Relaxed structures: BaSrTi2O6

In BaSrTi2O6, every Ba atom was replaced by Ca, Sn or Pb. Each began in the structure of BaSrTi2O6, and the atoms and the lattice relaxed within its symmetry.

CaSrTi2O6 (Fm-3m), unstable to distortion according to a learned potential, relaxed in LDA (VASP):
{"group": "Fm-3m", "cell": {"a": 7.673}, "sites": [["Ca", "4b", 0, 0, 0.5], ["O", "24d", 0, 0.25, 0.25], ["Sr", "4a", 0, 0, 0], ["Ti", "8c", 0.25, 0.25, 0.25]]}

PbSrTi2O6 (Fm-3m), held on the lattice of BaSrTi2O6, relaxed in LDA (VASP):
{"group": "Fm-3m", "cell": {"a": 7.818}, "sites": [["O", "24d", 0, 0.25, 0.25], ["Pb", "4b", 0, 0, 0.5], ["Sr", "4a", 0, 0, 0], ["Ti", "8c", 0.25, 0.25, 0.25]]}
